Crystal record: NiAuCu2Sn8 (I4/mmm)

NiAuCu2Sn8 was built from AuCuSn4 (P4/mmm) by replacing 50% of the Au by Ni in an ordered pattern.

How was it computed?
The geometry is from r2SCAN (our DFT code, 500 eV cutoff) under symmetry constraints. Values from the hybrid HSE06 (our DFT code), PBEsol (our DFT code) and the machine-learned potential PET-OMat-S follow a separate relaxation.

Computing times, on virtual CPUs of a shared AMD EPYC server
Method | k-points | One run
r2SCAN (our DFT code) | 6×6×6 | 93 s on 1 CPU
PBEsol (our DFT code) | 6×6×6 | 56 s on 1 CPU
r2SCAN (our DFT code, second run) | 6×6×6 | 2.9 min on 2 CPUs
HSE06 (our DFT code) | 6×6×6 | 89 s on 12 CPUs
PET-OMat-S | n/a | under 1 s on 1 CPU
One run is the wall time to compute the 12-atom cell from scratch, at fixed geometry with those k-points, plus any analysis of its bands, orbitals and charges, which differs between methods.

The properties listed below are for a state with no moment on Ni. HSE06 tends to make a metal's bands too wide and its moments too large, so a GGA is often nearer to measurement. The density of states is a broadened average over interpolated bands, and can be 20% or more from the value at the Fermi level itself.

What does the calculation predict?
Method | Formation energy (eV/atom) | Volume per atom (Å³) | Bulk modulus (GPa) | Density of states within 0.4 eV of E_F (states/eV per atom)
r2SCAN | 0.018 | 22.48 | n/a | 0.41
HSE06 | −0.017 | 22.60 | 72 | 0.36
PBEsol | −0.089 | 22.09 | 78 | 0.44
PET-OMat-S | −0.060 | 23.18 | 64 | n/a

It has no band gap in r2SCAN. It has none in HSE06 either. VdW-DF2 in the program VASP disagrees on the volume per atom, giving 26.49 Å³.

What is known of its stability?
At 0 K, r2SCAN finds no imaginary vibration at the zone centre. Its r2SCAN energy of mixing from AuCuSn4 and NiCuSn4 in the P4/mmm structure is +7 meV/atom.

Where are the atoms?
Tetragonal, I4/mmm (No. 139), with a = 6.471 Å, c = 12.886 Å
Cu 4d (0, 1/2, 1/4)
Sn 16m (0.260, 0.260, 0.1256)
Ni 2b (0, 0, 1/2)
Au 2a (0, 0, 0)